Relaxed structures: Ga2Al2N2AsP

One point defect at a time was put into Ga2Al2N2AsP: Ga-on-P antisite; O interstitial. The perfect cell has 32 atoms. Its lattice was held, and the atoms relaxed.

Ga2Al2N2AsP (P2), relaxed in r2SCAN:
{"group": "P2", "cell": {"a": 4.983, "b": 4.987, "c": 5.018, "beta": 90.12}, "sites": [["Al", "2e", 0.3123, 0.4968, 0.2468], ["As", "1b", 0, 0.7402, 0.5], ["Ga", "2e", 0.2921, 0.0038, 0.7537], ["N", "1c", 0.5, 0.7378, 0], ["N", "1d", 0.5, 0.2616, 0.5], ["P", "1a", 0, 0.2592, 0]]}

A neutral Ga-on-P antisite in Ga2Al2N2AsP (P2), 32-atom cell, relaxed in r2SCAN:
32
Lattice="-4.9866 4.9773 -5.0124 -4.9866 -4.9773 5.0124 4.9866 4.9881 5.0233" pbc="T T T"
Ga -4.918 3.534 -1.26
Al -2.578 6.532 -1.257
Al -2.502 1.539 -1.177
Al -7.55 1.934 -1.176
Ga -8.525 0 0
P -3.729 0 0
N -6.255 2.632 0.04
N -1.375 2.606 -0.003
P -3.698 4.983 0.005
N -1.375 7.36 0.014
Ga 0.137 1.796 1.087
Ga -5.003 1.464 1.196
Al -2.578 3.433 1.268
Ga -0.084 6.362 1.314
As -6.494 -0.016 2.302
As -1.068 0.012 2.277
N -3.704 -2.361 2.468
N -3.677 2.37 2.468
N 1.309 2.618 2.555
N 1.283 7.349 2.556
As -1.508 5.004 2.721
Ga -5.071 -1.374 3.709
Al -2.438 1.454 3.684
Ga -0.016 3.524 3.827
Ga -4.849 3.192 3.936
P -3.723 0.005 5.018
N -1.269 2.356 4.984
Al -2.564 3.054 6.199
Al 2.485 3.45 6.2
Ga 0.069 1.454 6.283
Al -2.438 -1.443 6.352
As -1.068 -0.001 7.758

A neutral Ga-on-P antisite in Ga2Al2N2AsP (P2), 32-atom cell, relaxed in PBE:
32
Lattice="-5.0259 5.0356 -5.0518 -5.0259 -5.0356 5.0518 5.0259 5.0506 5.0669" pbc="T T T"
Ga -4.944 3.586 -1.266
Al -2.601 6.622 -1.272
Al -2.52 1.559 -1.174
Al -7.611 2.032 -1.186
Ga -8.535 0 0
P -3.755 0 0
N -1.386 2.641 0.002
P -3.7 5.043 0.008
N -1.386 7.445 0.013
N -6.305 2.687 0.051
Ga 0.151 1.833 1.094
Ga -5.045 1.484 1.2
Al -2.601 3.464 1.287
Ga -0.112 6.431 1.353
As -6.598 -0.011 2.273
As -1.063 0.005 2.275
N -3.735 -2.373 2.476
N -3.7 2.387 2.49
N 1.326 2.664 2.576
N 1.29 7.424 2.591
As -1.572 5.061 2.794
Ga -5.138 -1.38 3.714
Al -2.449 1.455 3.703
Ga -0.019 3.567 3.867
Ga -4.875 3.218 3.973
N -1.279 2.363 5.016
P -3.768 0.007 5.059
Al 2.506 3.491 6.24
Ga 0.082 1.465 6.333
Al -2.586 3.019 6.252
Al -2.449 -1.44 6.416
As -1.063 0.01 7.844

A neutral O interstitial in Ga2Al2N2AsP (P2), 32-atom cell, relaxed in r2SCAN:
33
Lattice="-4.9866 4.9773 -5.0124 -4.9866 -4.9773 5.0124 4.9866 4.9881 5.0233" pbc="T T T"
N -3.721 2.52 -2.532
Al -7.498 1.517 -1.341
Al -2.456 1.711 -1.292
Ga -5 3.473 -1.243
Al -2.581 6.425 -1.161
N -6.318 2.402 -0.087
P -3.661 0.094 -0.043
N -1.285 2.526 0.026
N -1.331 7.368 0.034
P -3.858 4.917 0.152
Ga -5.003 1.418 1.248
Ga -0.015 1.424 1.209
Al -2.504 3.387 1.266
Ga 0.029 6.417 1.254
As -1.272 -0.037 2.49
N -3.611 2.404 2.524
N 1.274 2.378 2.519
As -1.269 4.941 2.481
As -6.303 -0.049 2.554
Ga -4.902 -1.433 3.811
Al -2.426 1.523 3.778
Ga -4.834 3.356 3.8
Ga 0.07 3.544 3.754
N -1.277 2.544 4.978
P -3.706 4.998 4.959
P -3.603 0.012 5.068
Al -2.542 -1.749 6.157
Ga 0.028 1.654 6.228
Al -2.528 3.439 6.221
Al 2.505 3.459 6.204
O -1.218 1.237 7.529
N 1.342 2.548 7.477
As -1.621 -0.552 7.879

A neutral O interstitial in Ga2Al2N2AsP (P2), 32-atom cell, relaxed in PBE:
33
Lattice="-5.0259 5.0356 -5.0518 -5.0259 -5.0356 5.0518 5.0259 5.0506 5.0669" pbc="T T T"
N -3.749 2.588 -2.56
Al -7.564 1.557 -1.351
Al -2.475 1.804 -1.317
Ga -5.05 3.539 -1.256
Al -2.613 6.497 -1.171
N -6.375 2.443 -0.089
N -1.295 2.581 0.018
N -1.374 7.443 0.035
P -3.887 4.976 0.156
Ga -5.02 1.438 1.221
Ga -0.039 1.429 1.211
Al -2.51 3.441 1.272
Ga 0.03 6.511 1.26
As -1.324 -0.049 2.496
N -3.593 2.428 2.536
N 1.256 2.382 2.536
As -1.286 5.018 2.51
As -6.332 -0.039 2.568
Al -2.432 1.542 3.825
Ga -4.794 3.403 3.807
Ga 0.068 3.58 3.782
Ga -4.913 -1.42 3.861
N -1.287 2.576 5.036
P -3.718 5.08 5.007
P 1.387 5.149 4.964
P -3.595 0.02 5.149
Al -2.568 -1.801 6.233
Al 2.5 3.479 6.239
Ga 0.003 1.649 6.308
Al -2.548 3.501 6.265
N 1.331 2.58 7.541
O -1.285 1.177 7.604
As -1.656 -0.629 8.032
